Relaxed structures: BaAgPO4

In BaAgPO4, every P atom was replaced by As or Sb. Each began in the structure of BaAgPO4, and the atoms and the lattice relaxed within its symmetry.

BaAgPO4 (P-42c), unstable to distortion according to a learned potential, relaxed in r2SCAN (VASP):
{"group": "P-42c", "cell": {"a": 5.63, "c": 8.67}, "sites": [["Ag", "2e", 0, 0, 0], ["Ba", "2f", 0.5, 0.5, 0], ["O", "8n", 0.1563, 0.3365, 0.8507], ["P", "2b", 0, 0.5, 0.75]]}

BaAgPO4 (P-42c), unstable to distortion according to a learned potential, relaxed in LAK (VASP):
{"group": "P-42c", "cell": {"a": 5.683, "c": 8.696}, "sites": [["Ag", "2e", 0, 0, 0], ["Ba", "2f", 0.5, 0.5, 0], ["O", "8n", 0.1555, 0.3385, 0.8508], ["P", "2b", 0, 0.5, 0.75]]}

BaAgAsO4 (P-42c), unstable to distortion according to a learned potential, relaxed in PBEsol (VASP):
{"group": "P-42c", "cell": {"a": 5.673, "c": 9.009}, "sites": [["Ag", "2e", 0, 0, 0], ["As", "2b", 0, 0.5, 0.75], ["Ba", "2f", 0.5, 0.5, 0], ["O", "8n", 0.1702, 0.3177, 0.8582]]}

BaAgAsO4 (P-42c), unstable to distortion according to a learned potential, relaxed in LAK (VASP):
{"group": "P-42c", "cell": {"a": 5.813, "c": 8.989}, "sites": [["Ag", "2e", 0, 0, 0], ["As", "2b", 0, 0.5, 0.75], ["Ba", "2f", 0.5, 0.5, 0], ["O", "8n", 0.1672, 0.3245, 0.8576]]}

BaAgSbO4 (P-42c), relaxed in PBEsol (VASP):
{"group": "P-42c", "cell": {"a": 5.673, "c": 9.746}, "sites": [["Ag", "2e", 0, 0, 0], ["Ba", "2f", 0.5, 0.5, 0], ["O", "8n", 0.1824, 0.3004, 0.8655], ["Sb", "2b", 0, 0.5, 0.75]]}

BaAgSbO4 (P-42c), relaxed in LAK (VASP):
{"group": "P-42c", "cell": {"a": 5.844, "c": 9.702}, "sites": [["Ag", "2e", 0, 0, 0], ["Ba", "2f", 0.5, 0.5, 0], ["O", "8n", 0.1801, 0.3093, 0.8646], ["Sb", "2b", 0, 0.5, 0.75]]}

BaAgAsO4 (P-42c), held on the lattice of BaAgPO4, relaxed in r2SCAN (VASP):
{"group": "P-42c", "cell": {"a": 5.63, "c": 8.671}, "sites": [["Ag", "2e", 0, 0, 0], ["As", "2b", 0, 0.5, 0.75], ["Ba", "2f", 0.5, 0.5, 0], ["O", "8n", 0.1713, 0.3143, 0.8565]]}

BaAgAsO4 (P-42c), held on the lattice of BaAgPO4, relaxed in PBEsol (VASP):
{"group": "P-42c", "cell": {"a": 5.566, "c": 8.693}, "sites": [["Ag", "2e", 0, 0, 0], ["As", "2b", 0, 0.5, 0.75], ["Ba", "2f", 0.5, 0.5, 0], ["O", "8n", 0.1738, 0.3097, 0.8571]]}

BaAgAsO4 (P-42c), held on the lattice of BaAgPO4, relaxed in LAK (VASP):
{"group": "P-42c", "cell": {"a": 5.685, "c": 8.689}, "sites": [["Ag", "2e", 0, 0, 0], ["As", "2b", 0, 0.5, 0.75], ["Ba", "2f", 0.5, 0.5, 0], ["O", "8n", 0.1709, 0.3166, 0.8567]]}
